Computed properties of MnGeO2 (Cmc21)

The starting structure is a calculated one from the Alexandria database (agm003611964).

We optimised the atoms and lattice with plane-wave r2SCAN+rVV10 in VASP, keeping the symmetry. We then ran the hybrid HSE06 (VASP) and mBJ (VASP) on the result. For comparison we relaxed it with rev-vdW-DF2 (VASP).

Computing times, on virtual CPUs of a shared Intel Xeon server
Method | k-points | One run
r2SCAN+rVV10 (VASP) | 8×5×8 | not given
rev-vdW-DF2 (VASP) | 8×5×8 | not given
SCAN+rVV10 (VASP) | 8×5×8 | not given
mBJ (VASP) | 8×5×8 | not given
HSE06 (VASP) | 4×3×4 | not given
PBEsol+DMFT (w2dynamics) | 12×8×12 | 8.6 min on 8 CPUs
One run is the wall time to compute the 8-atom cell from scratch, at fixed geometry with those k-points, plus any analysis of its bands, orbitals and charges, which differs between methods. DMFT's k-points and times are for primitive cells, which can have fewer atoms, and one run covers its bands and all the iterations of its loop.

A machine-learned potential finds that this structure, once disturbed, distorts and gains at least 12 meV per atom. The formation energy's elemental references include antiferromagnetic fcc Mn. Bulk MnGeO2 was computed with one antiparallel order, which can lower its symmetry. At its relaxed geometry under rev-vdW-DF2, the parallel order ends about 150 meV per magnetic atom higher, and no other order was tried.

data_MnGeO2
_symmetry_space_group_name_H-M 'Cmc21'
_symmetry_Int_Tables_number 36
_cell_length_a 3.037
_cell_length_b 14.831
_cell_length_c 4.708
_cell_angle_alpha 90
_cell_angle_beta 90
_cell_angle_gamma 90
loop_
_atom_site_label
_atom_site_fract_x
_atom_site_fract_y
_atom_site_fract_z
O1 0 0.0643 0.6937
O2 0 0.2907 0.2191
Mn1 0 0.1734 0.0038
Ge1 0 0.6045 0.4866

Mn has 4 O at 2.01 to 2.18 Å; Ge has 3 O at 1.90 Å.

Band gap (eV): r2SCAN+rVV10 gives 1.33, HSE06 gives 2.49, rev-vdW-DF2 gives 0.44, mBJ gives 1.88
Formation energy (eV/atom): r2SCAN+rVV10 gives −1.541, rev-vdW-DF2 gives −1.277
Volume per atom (Å³): r2SCAN+rVV10 gives 13.25, rev-vdW-DF2 gives 13.51
Harmonic-mean electron mass (m_e): r2SCAN+rVV10 gives 0.534, rev-vdW-DF2 gives 0.420

In r2SCAN+rVV10 the gap is indirect; the valence edge is mainly Mn d and O p. Dynamical mean-field theory (PBEsol+DMFT in w2dynamics; U = 6.8 eV and J = 0.76 eV on Mn d; a static U of 8 eV on O p) describes the paramagnet at 600 K. Such results depend on U and J, and a gap is typically 0.6 eV off. The paramagnet is an insulator, whose states are 36% Mn d just below the gap and 15% just above. It has a gap of about 2.4 eV and unscreened d moments of up to 4.8 μB.